Tetragonal Zr2Pt2GaP from first principles

This crystal was built from Zr2Pt2GaSb (I-42d) by replacing Sb by P.

The geometry is from r2SCAN (500 eV cutoff) under symmetry constraints. Single-point runs followed with the hybrid HSE06. Values from PBEsol follow a separate relaxation.

Computing times, on virtual CPUs of a shared AMD EPYC server
Method | k-points | One run
r2SCAN | 6×6×6 | 2.5 min on 1 CPU
PBEsol | 6×6×6 | 62 s on 1 CPU
r2SCAN+rVV10 | 6×6×6 | 1.7 min on 1 CPU
HSE06 | 3×3×3 | 80 s on 2 CPUs
HISS | 3×3×3 | 84 s on 2 CPUs
One run is the wall time to compute the 12-atom cell from scratch, at fixed geometry with those k-points, plus any analysis of its bands, orbitals and charges, which differs between methods.

Spin-orbit coupling is left out of the properties listed below, though the crystal holds Pt. The formation energy's elemental references include orthorhombic P. For the thermal conductivity, force constants were fitted to randomly displaced supercells, with k-meshes of their own, for the phonons' Boltzmann equation with three-phonon, four-phonon and isotope scattering. The crystal is perfect, ordered and at its 0 K volume, and conduction and scattering by electrons are left out. With r2SCAN or PBEsol, half of about 90 measured crystals came within a fifth and nine in ten within a factor of 2, not counting the softest and most anharmonic, for which no value is given. A learned potential lacks long-range dipole forces, and is typically 10 to 25% from DFT.

{"space_group": "I-42d (No. 122)", "abc_angstrom": [6.108, 6.108, 12.333], "angles": [90, 90, 90], "sites": [["Ga", "4a", 0, 0, 0], ["Zr", "8c", 0, 0, 0.2457], ["P", "4b", 0, 0, 0.5], ["Pt", "8d", 0.25, 0.243, 0.375]]}

Property | r2SCAN | HSE06 | PBEsol
Band gap (eV) | 1.26 | 1.50 | 1.13
Formation energy (eV/atom) | −1.128 | n/a | −1.010
Volume per atom (Å³) | 19.17 | n/a | 18.79
Mean lattice thermal conductivity at 300 K (W/(m K)) | 6.97 | n/a | n/a

In r2SCAN the gap is nearly direct; the conduction edge is mainly Zr d and Pt d. The machine-learned potential PET-OMat-S disagrees on the mean lattice thermal conductivity at 300 K, giving 4.64 W/(m K).

At 0 K, r2SCAN finds no imaginary vibration at the zone centre.